Relaxed structures: NbW2S3Se3

One point defect at a time was put into a sheet of NbW2S3Se3: W vacancy (site 2 of 2); Se vacancy (next to 3 W). The perfect cell has 27 atoms. Its lattice was held, and the atoms relaxed.

A sheet of NbW2S3Se3, relaxed in PBEsol:
27
Lattice="7.403 6.4289 0 -9.2629 3.2144 0 0 0 16.4642" pbc="T T F"
Se 0.714 1.805 6.497
Se -5.329 3.973 6.543
Se 3.314 3.973 6.543
Se 0.094 5.019 6.497
Se 2.694 7.188 6.543
Se -0.526 8.234 6.497
S -2.294 2.892 6.765
S -2.914 6.106 6.765
S 5.729 6.106 6.765
Nb -7.269 3.599 8.22
Nb 1.373 3.599 8.22
Nb 0.753 6.813 8.22
W -1.08 1.459 8.256
W -4.12 2.539 8.251
W -1.7 4.673 8.256
W -4.74 5.754 8.251
W 3.903 5.754 8.251
W -2.32 7.888 8.256
S 0.761 1.814 9.739
S -5.365 3.966 9.727
S 3.278 3.966 9.727
S 0.141 5.028 9.739
S 2.658 7.181 9.727
S -0.479 8.243 9.739
Se -2.289 2.893 9.962
Se -2.909 6.107 9.962
Se 5.734 6.107 9.962

A neutral W vacancy (site 2 of 2) in a sheet of NbW2S3Se3, 27-atom cell, relaxed in PBEsol:
26
Lattice="7.403 6.4289 0 -9.2629 3.2144 0 0 0 16.4642" pbc="T T F"
Se 0.718 1.805 6.519
Se 0.095 5.026 6.455
Se 2.673 7.184 6.477
Se -0.523 8.228 6.455
Se -5.367 3.933 6.566
Se 3.263 3.996 6.566
S -2.302 2.897 6.771
S 5.723 6.098 6.771
S -2.924 6.104 6.864
Nb -7.268 3.569 8.233
Nb 1.364 3.627 8.233
Nb 0.763 6.815 8.189
W -1.089 1.457 8.271
W -4.14 2.497 8.251
W -1.664 4.684 8.271
W 3.869 5.785 8.251
W -2.282 7.891 8.271
S -5.332 3.981 9.629
S 3.314 3.965 9.629
S 2.624 7.174 9.744
S 0.781 1.818 9.77
S 0.158 5.066 9.781
S -0.449 8.214 9.781
Se -2.853 6.118 9.939
Se -2.312 2.908 9.97
Se 5.718 6.084 9.97

A neutral Se vacancy (next to 3 W) in a sheet of NbW2S3Se3, 27-atom cell, relaxed in PBEsol:
26
Lattice="7.403 6.4289 0 -9.2629 3.2144 0 0 0 16.4642" pbc="T T F"
Se 0.083 4.997 6.49
Se 2.708 7.19 6.539
Se -0.544 8.25 6.49
Se 0.724 1.807 6.583
Se 3.312 3.943 6.57
Se -5.342 4.001 6.57
S -2.905 6.108 6.617
S -2.274 2.903 6.767
S 5.751 6.103 6.767
W -4.116 2.557 8.248
W -1.766 4.749 8.201
W 3.913 5.739 8.248
W -4.605 5.78 8.227
Nb 0.751 6.813 8.197
W -2.353 7.793 8.201
W -1.092 1.456 8.296
Nb -7.269 3.56 8.289
Nb 1.359 3.635 8.289
S 3.373 3.924 9.719
S -5.293 4.041 9.719
S 0.034 5.09 9.735
S 2.654 7.18 9.725
S -0.555 8.146 9.735
S 0.753 1.812 9.772
Se -2.317 2.987 9.954
Se 5.743 6.009 9.954
